Computed properties of In2GaBAlSb5 (C2)

In2GaBAlSb5 was built from In2Ga2AlSb5 (Imm2; itself made from GaSb by substitution) by rearranging the Al and Ga atoms into a pattern of space group C2221, then replacing 50% of the Ga by B in an ordered pattern.

Method
VASP relaxed the cell in r2SCAN, with PBE PAW potentials (B, Al, Ga_d, In_d, Sb), a 520 eV cutoff, Gaussian smearing of 0.02 eV. That geometry also served for the hybrid HSE06 (VASP).

Computing times, on virtual CPUs of a shared Intel Xeon server
Method | k-points | One run
r2SCAN (VASP) | 3×3×3 | not given
r2SCAN (GPAW) | 3×3×3 | 64 min on 8 CPUs
HSE06 (VASP) | 2×2×2 | not given
One run is the wall time to compute the 20-atom cell from scratch, at fixed geometry with those k-points, plus any analysis of its bands, orbitals and charges, which differs between methods.

Structure
The crystal is monoclinic (C2). Its primitive cell in extended XYZ format, in Å:
20
Lattice="4.3261 4.3324 0 4.3373 -4.333 0 -2.1686 2.1665 -15.4036" pbc="T T T"
Al 2.169 -2.166 -3.266
Al 4.332 0 -6.172
Ga 2.163 2.166 -3.209
Ga 0 0 -12.236
B 0 0 -6.088
B 4.332 0 -12.301
In 2.163 2.166 -15.294
In 0 0 -0.01
In 2.169 -2.166 -9.215
In 2.163 2.166 -9.18
Sb 2.225 -0.029 -1.707
Sb 6.439 0.028 -1.707
Sb 4.353 -2.36 -4.789
Sb 4.31 2.36 -4.789
Sb 1.906 -0.014 -7.448
Sb 2.42 4.347 -7.448
Sb 0.01 2.422 -10.946
Sb 4.316 1.91 -10.946
Sb 2.367 -0.03 -13.599
Sb 1.959 4.362 -13.599

Stability
At 0 K, the machine-learned potential PET-OMat-S finds no imaginary vibration in a supercell of 80 atoms. Its r2SCAN energy of mixing from In2Ga2AlSb5 and In2B2AlSb5 in the C2221 structure is −8 meV/atom.

Properties
Property | Method and value
Band gap (eV) | r2SCAN gives 0.22, HSE06 gives 0.61
Formation energy (eV/atom) | r2SCAN gives −0.026
Volume per atom (Å³) | r2SCAN gives 28.91

The r2SCAN gap is so narrow that the bands may be crossed or inverted. mBJ in the program VASP has no result, as it failed a test of convergence.